Relaxed structures: KFeSe2

One point defect at a time was put into KFeSe2: K vacancy; Fe vacancy; Se vacancy. The perfect cell has 32 atoms. Its lattice was held, and the atoms relaxed.

KFeSe2 (C2), spin-polarized, relaxed in r2SCAN:
{"group": "C2", "cell": {"a": 7.364, "b": 11.779, "c": 5.665, "beta": 113.61}, "sites": [["Fe", "2a", 0, 0.0035, 0], ["Fe", "2b", 0, 0.9965, 0.5], ["K", "2a", 0, 0.6383, 0], ["K", "2b", 0, 0.3618, 0.5], ["Se", "4c", 0.1995, 0.1125, 0.3595], ["Se", "4c", 0.1995, 0.8874, 0.8595]]}

KFeSe2 (started in C2), spin-polarized, relaxed in PBEsol:
{"group": "C2/c", "cell": {"a": 7.118, "b": 11.523, "c": 5.416, "beta": 112.68}, "sites": [["Fe", "4e", 0, 0.0013, 0.25], ["K", "4e", 0, 0.3624, 0.75], ["Se", "8f", 0.2016, 0.1148, 0.6037]]}

A neutral K vacancy in KFeSe2 (C2), 32-atom cell, spin-polarized, relaxed in r2SCAN:
{"group": "C2", "cell": {"a": 15.793, "b": 11.779, "c": 10.76, "beta": 115.87}, "sites": [["Fe", "2a", 0, 0.8116, 0], ["Fe", "2b", 0, 0.3174, 0.5], ["Fe", "4c", 0.1234, 0.3153, 0.3704], ["Fe", "4c", 0.128, 0.8062, 0.8814], ["Fe", "4c", 0.2468, 0.3145, 0.2426], ["K", "2a", 0, 0.4535, 0], ["K", "4c", 0.1182, 0.6847, 0.3823], ["K", "4c", 0.1224, 0.1647, 0.8622], ["K", "4c", 0.2445, 0.9513, 0.2521], ["Se", "4c", 0.0078, 0.9192, 0.1877], ["Se", "4c", 0.0134, 0.4265, 0.6911], ["Se", "4c", 0.1095, 0.2041, 0.1801], ["Se", "4c", 0.1223, 0.694, 0.6977], ["Se", "4c", 0.1366, 0.2072, 0.5599], ["Se", "4c", 0.137, 0.6987, 0.0721], ["Se", "4c", 0.2363, 0.4205, 0.0511], ["Se", "4c", 0.241, 0.9269, 0.57]]}

A neutral K vacancy in KFeSe2 (C2), 32-atom cell, spin-polarized, relaxed in PBEsol:
{"group": "C2", "cell": {"a": 15.082, "b": 11.523, "c": 10.418, "beta": 115.1}, "sites": [["Fe", "2a", 0, 0.8109, 0], ["Fe", "2b", 0, 0.3155, 0.5], ["Fe", "4c", 0.1231, 0.3165, 0.3698], ["Fe", "4c", 0.1291, 0.8083, 0.8835], ["Fe", "4c", 0.2455, 0.3121, 0.2408], ["K", "2a", 0, 0.4537, 0], ["K", "4c", 0.1198, 0.6848, 0.383], ["K", "4c", 0.1239, 0.1659, 0.8635], ["K", "4c", 0.2451, 0.9509, 0.2539], ["Se", "4c", 0.0087, 0.9219, 0.1876], ["Se", "4c", 0.0157, 0.4287, 0.6907], ["Se", "4c", 0.1064, 0.2013, 0.1793], ["Se", "4c", 0.1201, 0.6932, 0.699], ["Se", "4c", 0.1378, 0.2033, 0.5578], ["Se", "4c", 0.1394, 0.6971, 0.0735], ["Se", "4c", 0.233, 0.4228, 0.0501], ["Se", "4c", 0.2381, 0.928, 0.5715]]}

A neutral Fe vacancy in KFeSe2 (C2), 32-atom cell, spin-polarized, relaxed in r2SCAN:
{"group": "C2", "cell": {"a": 15.793, "b": 11.779, "c": 10.76, "beta": 115.87}, "sites": [["Fe", "2a", 0, 0.8185, 0], ["Fe", "4c", 0.1285, 0.8106, 0.8831], ["Fe", "4c", 0.1316, 0.3065, 0.3829], ["Fe", "4c", 0.2446, 0.3203, 0.2372], ["K", "2a", 0, 0.459, 0], ["K", "2b", 0, 0.9523, 0.5], ["K", "4c", 0.1171, 0.6746, 0.3786], ["K", "4c", 0.122, 0.1761, 0.8529], ["K", "4c", 0.2499, 0.9492, 0.2621], ["Se", "4c", 0.0069, 0.927, 0.1885], ["Se", "4c", 0.0089, 0.4096, 0.3796], ["Se", "4c", 0.1058, 0.2141, 0.1756], ["Se", "4c", 0.1223, 0.6985, 0.6976], ["Se", "4c", 0.1347, 0.7022, 0.0706], ["Se", "4c", 0.152, 0.1819, 0.5544], ["Se", "4c", 0.235, 0.4257, 0.0451], ["Se", "4c", 0.2394, 0.932, 0.5701]]}

A neutral Fe vacancy in KFeSe2 (C2), 32-atom cell, spin-polarized, relaxed in PBEsol:
{"group": "C2", "cell": {"a": 15.082, "b": 11.523, "c": 10.418, "beta": 115.1}, "sites": [["Fe", "2a", 0, 0.8152, 0], ["Fe", "4c", 0.129, 0.8124, 0.8854], ["Fe", "4c", 0.1342, 0.3099, 0.378], ["Fe", "4c", 0.2448, 0.3171, 0.2344], ["K", "2a", 0, 0.4582, 0], ["K", "2b", 0, 0.9532, 0.5], ["K", "4c", 0.1147, 0.675, 0.3781], ["K", "4c", 0.1233, 0.1761, 0.854], ["K", "4c", 0.2498, 0.9482, 0.2635], ["Se", "4c", 0.0083, 0.4102, 0.381], ["Se", "4c", 0.0091, 0.9287, 0.1877], ["Se", "4c", 0.1047, 0.2082, 0.1754], ["Se", "4c", 0.1205, 0.6956, 0.7005], ["Se", "4c", 0.1373, 0.6995, 0.0724], ["Se", "4c", 0.1549, 0.1872, 0.5537], ["Se", "4c", 0.2324, 0.4281, 0.043], ["Se", "4c", 0.2358, 0.9333, 0.5749]]}

A neutral Se vacancy in KFeSe2 (C2), 32-atom cell, spin-polarized, relaxed in r2SCAN:
31
Lattice="5.8764 -5.8894 -5.2746 -5.8764 -5.8894 5.2746 -2.9729 0 -10.3411" pbc="T T T"
Fe 2.14 -6.077 -14.526
Fe 0.967 -6.204 -11.693
Se -0.425 -4.492 -10.94
Se 2.092 -7.125 -9.875
Se -1.652 -1.145 -9.625
Fe 0.239 -5.831 -9.087
K -3.436 -4.194 -9.091
Se -1.542 -7.266 -8.35
Se 0.87 -4.592 -7.194
Se -6.51 -4.508 -7.144
K 2.719 -7.543 -6.58
Fe -0.922 -5.971 -6.48
K -4.696 -7.394 -6.417
K -0.85 -1.741 -6.401
Se -2.71 -4.597 -5.76
Se -0.274 -7.233 -4.605
Fe -2.046 -5.859 -3.874
K 1.663 -4.269 -3.889
K -5.569 -4.172 -3.883
K -2.011 -10.139 -3.777
Se 3.375 -7.298 -3.3
Se -3.806 -7.236 -3.114
Se -0.067 -1.339 -3.051
Se -1.405 -4.546 -2.023
K 0.493 -7.502 -1.274
Fe -3.176 -5.923 -1.26
Se -1.221 -10.376 -0.539
Se -5.011 -4.611 -0.519
Se -2.463 -7.171 0.606
Fe -4.25 -5.829 1.376
Fe -5.271 -5.851 4.039

A neutral Se vacancy in KFeSe2 (C2), 32-atom cell, spin-polarized, relaxed in PBEsol:
31
Lattice="5.629 -5.7616 -5.0181 -5.629 -5.7616 5.0181 -2.9784 0 -9.9836" pbc="T T T"
Fe 1.963 -5.932 -13.888
Fe 0.876 -6.003 -11.269
Se -0.54 -4.395 -10.535
Se 1.89 -7.039 -9.531
Se -1.708 -1.204 -9.34
K -3.424 -4.138 -8.768
Fe 0.113 -5.732 -8.735
Se -1.635 -7.101 -8.012
Se 0.797 -4.452 -6.957
Se -6.325 -4.403 -6.961
K 2.566 -7.365 -6.315
K -4.551 -7.259 -6.254
Fe -0.957 -5.792 -6.234
K -0.888 -1.67 -6.18
Se -2.699 -4.447 -5.524
Se -0.271 -7.088 -4.46
K -1.99 -9.923 -3.698
Fe -2.011 -5.746 -3.743
K 1.554 -4.181 -3.735
K -5.518 -4.11 -3.744
Se 3.242 -7.169 -3.11
Se -3.746 -7.086 -3.015
Se -0.144 -1.312 -2.943
Se -1.327 -4.426 -1.98
K 0.48 -7.332 -1.218
Fe -3.07 -5.763 -1.249
Se -1.207 -10.158 -0.464
Se -4.834 -4.444 -0.511
Se -2.357 -7.058 0.52
Fe -4.084 -5.722 1.274
Fe -5.058 -5.72 3.81
